Relaxed structures: Cu3Ge

One point defect at a time was put into Cu3Ge: Cu vacancy (next to 12 Cu); Cu-on-Ge antisite; O interstitial. The perfect cell has 36 atoms. Its lattice was held, and the atoms relaxed.

Cu3Ge (P-6m2), relaxed in PBEsol (VASP):
{"group": "P-6m2", "cell": {"a": 2.688, "c": 8.169}, "sites": [["Cu", "1b", 0, 0, 0.5], ["Cu", "2i", "2/3", "1/3", 0.2577], ["Ge", "1a", 0, 0, 0]]}

A neutral Cu vacancy (next to 12 Cu) in Cu3Ge (P-6m2), 36-atom cell, relaxed in PBEsol (VASP):
{"group": "P-6m2", "cell": {"a": 8.064, "c": 8.169}, "sites": [["Cu", "1d", "1/3", "2/3", 0.5], ["Cu", "1f", "2/3", "1/3", 0.5], ["Cu", "6m", 0.0009, 0.3366, 0.5], ["Cu", "6n", 0.2175, 0.1088, 0.2642], ["Cu", "6n", 0.2211, 0.4422, 0.2574], ["Cu", "6n", 0.5555, 0.1109, 0.2571], ["Ge", "1a", 0, 0, 0], ["Ge", "1c", "1/3", "2/3", 0], ["Ge", "1e", "2/3", "1/3", 0], ["Ge", "6l", 0.3332, 0.001, 0]]}

A neutral Cu-on-Ge antisite in Cu3Ge (P-6m2), 36-atom cell, relaxed in PBEsol (VASP):
{"group": "P-6m2", "cell": {"a": 8.064, "c": 8.169}, "sites": [["Cu", "1a", 0, 0, 0], ["Cu", "1b", 0, 0, 0.5], ["Cu", "1d", "1/3", "2/3", 0.5], ["Cu", "1f", "2/3", "1/3", 0.5], ["Cu", "6m", 0.3348, 0.0009, 0.5], ["Cu", "6n", 0.2197, 0.1099, 0.2571], ["Cu", "6n", 0.222, 0.444, 0.2565], ["Cu", "6n", 0.5551, 0.1102, 0.2545], ["Ge", "1c", "1/3", "2/3", 0], ["Ge", "1e", "2/3", "1/3", 0], ["Ge", "6l", 0.3246, 0.0007, 0]]}

A neutral O interstitial in Cu3Ge (P-6m2), 36-atom cell, relaxed in PBEsol (VASP):
{"group": "P3m1", "cell": {"a": 8.064, "c": 8.169}, "sites": [["Cu", "3d", 0.1096, 0.5548, 0.256], ["Cu", "3d", 0.1097, 0.5549, 0.7399], ["Cu", "3d", 0.1112, 0.2224, 0.7395], ["Cu", "3d", 0.1281, 0.2561, 0.2498], ["Cu", "3d", 0.2251, 0.4502, 0.5013], ["Cu", "3d", 0.2438, 0.1219, 0.5012], ["Cu", "3d", 0.4454, 0.2227, 0.7427], ["Cu", "3d", 0.4506, 0.2253, 0.2503], ["Cu", "3d", 0.5564, 0.1128, 0.4976], ["Ge", "3d", 0.2209, 0.1104, 0.9966], ["Ge", "3d", 0.2236, 0.4471, 0.9941], ["Ge", "3d", 0.5553, 0.1107, 0.995], ["O", "1a", 0, 0, 0.3657]]}
